Relaxed structures: SnSi3Ge4

The amount of In in SnSi3Ge4 was varied, by putting it in place of one Si atom (site 2 of 2) in cells of 32 and 16 atoms. In each cell the atoms and the lattice relaxed.

In substituting for Si (site 2 of 2) in SnSi3Ge4 (Pmm2), 8.33% In, relaxed in PBEsol (VASP):
{"group": "Fmm2", "cell": {"a": 16.101, "b": 16.103, "c": 11.465}, "sites": [["Ge", "8c", 0, 0.1238, 0.7439], ["Ge", "8c", 0, 0.133, 0.2524], ["Ge", "8d", 0.1153, 0, 0.4938], ["Ge", "8d", 0.1218, 0, 0.9847], ["Ge", "16e", 0.117, 0.2483, 0.9958], ["Ge", "16e", 0.2482, 0.1255, 0.2669], ["In", "4a", 0, 0, 0.129], ["Si", "4a", 0, 0, 0.6249], ["Si", "8c", 0, 0.2481, 0.6257], ["Si", "16e", 0.1202, 0.1271, 0.378], ["Si", "16e", 0.122, 0.1254, 0.8717], ["Sn", "8b", 0.25, 0.25, 0.1246], ["Sn", "8d", 0.2495, 0, 0.6231]]}

In substituting for Si (site 2 of 2) in SnSi3Ge4 (Pmm2), 8.33% In, relaxed in PBE (CP2K):
{"group": "Fmm2", "cell": {"a": 16.363, "b": 16.369, "c": 11.647}, "sites": [["Ge", "8c", 0, 0.1237, 0.7435], ["Ge", "8c", 0, 0.1332, 0.2522], ["Ge", "8d", 0.1151, 0, 0.4937], ["Ge", "8d", 0.1215, 0, 0.9846], ["Ge", "16e", 0.117, 0.2483, 0.996], ["Ge", "16e", 0.2482, 0.1255, 0.267], ["In", "4a", 0, 0, 0.1293], ["Si", "4a", 0, 0, 0.6244], ["Si", "8c", 0, 0.248, 0.6254], ["Si", "16e", 0.12, 0.1273, 0.378], ["Si", "16e", 0.122, 0.1253, 0.8717], ["Sn", "8b", 0.25, 0.25, 0.1251], ["Sn", "8d", 0.2496, 0, 0.6231]]}

In substituting for Si (site 2 of 2) in SnSi3Ge4 (Pmm2), 16.7% In, relaxed in PBEsol (VASP):
16
Lattice="4.0726 0 5.8279 -4.0726 0 5.8279 0 -7.9677 0" pbc="T T T"
Si -2.036 -3.984 2.943
Sn -2.036 0 2.924
Sn 2.036 0 2.919
In 2.036 -3.984 2.984
Ge -0.109 -3.984 4.391
Ge 0.018 0 4.541
Si -4.07 -5.925 5.828
Si -0.002 -5.925 5.828
Si -4.07 -2.043 5.828
Si -0.002 -2.043 5.828
Ge -2.036 -5.942 7.105
Ge -2.036 -2.025 7.105
Ge 2.036 -5.834 7.218
Ge 2.036 -2.134 7.218
Ge 0.109 -3.984 10.218
Ge -0.018 0 10.368

In substituting for Si (site 2 of 2) in SnSi3Ge4 (Pmm2), 16.7% In, relaxed in PBE (CP2K):
16
Lattice="4.1406 0 5.9249 -4.1406 0 5.9249 0 -8.1063 0" pbc="T T T"
Si -2.07 -4.053 2.987
In 2.07 -4.053 3.036
Sn -2.07 0 2.972
Sn 2.07 0 2.973
Ge -0.112 -4.053 4.463
Ge 0.017 0 4.618
Si -4.133 -6.028 5.923
Si -0.008 -6.028 5.923
Si -4.133 -2.078 5.923
Si -0.008 -2.078 5.923
Ge -2.07 -6.043 7.225
Ge -2.07 -2.063 7.225
Ge 2.07 -5.934 7.337
Ge 2.07 -2.172 7.337
Ge 0.112 -4.053 10.388
Ge -0.017 0 10.543
